V2SnMoO8 (Immm)

This crystal was built from VO2 (P42/mnm) by replacing 25% of the V by Mo in an ordered pattern, then replacing 33.3% of the V by Sn in an ordered pattern.

The geometry is from PBEsol (VASP, 520 eV cutoff) under symmetry constraints. Single-point runs followed with LAK (VASP). Values from the machine-learned potential PET-OMat-S follow a separate relaxation.

Computing times, on virtual CPUs of a shared server
Method | k-points | One run
PBEsol (VASP) | 8×8×8 | 2.9 min on 12 CPUs
LAK (VASP) | 8×8×8 | 4.5 min on 16 CPUs
PET-OMat-S | n/a | under 1 s on 1 CPU
One run is the wall time to compute the 12-atom cell from scratch, at fixed geometry with those k-points, plus any analysis of its bands, orbitals and charges, which differs between methods.

The density of states is a broadened average over interpolated bands, and can be 20% or more from the value at the Fermi level itself. PBEsol often misses the gap of magnetic compounds like this one. Bulk V2SnMoO8 was computed with parallel spins. At its relaxed geometry under PBEsol, one antiparallel start ends about 65 meV per magnetic atom higher, and no other order was tried.

{"space_group": "Immm (No. 71)", "abc_angstrom": [6.089, 6.5, 6.519], "angles": [90, 90, 90], "sites": [["O", "4g", 0, 0.3016, 0], ["O", "4h", 0, 0.1827, 0.5], ["O", "8m", 0.2404, 0, 0.2043], ["Mo", "2a", 0, 0, 0], ["Sn", "2b", 0.5, 0, 0], ["V", "4f", 0.2472, 0.5, 0]]}

Formation energy (eV/atom): PBEsol gives −2.106
Spin moment per atom (μB): PBEsol gives 0.33, LAK gives 0.33
Volume per atom (Å³): PBEsol gives 10.75, PET-OMat-S gives 11.29
Bulk modulus (GPa): PET-OMat-S gives 208
Density of states within 0.4 eV of E_F (states/eV per atom): PBEsol gives 0.48, LAK gives 0.24

It has no band gap in PBEsol, and the states at the Fermi level are mainly V d.

At 0 K, PET-OMat-S finds no imaginary vibration at the zone centre. Its PBEsol energy of mixing from V3MoO8 and Sn3MoO8 in the Immm structure is +46 meV/atom.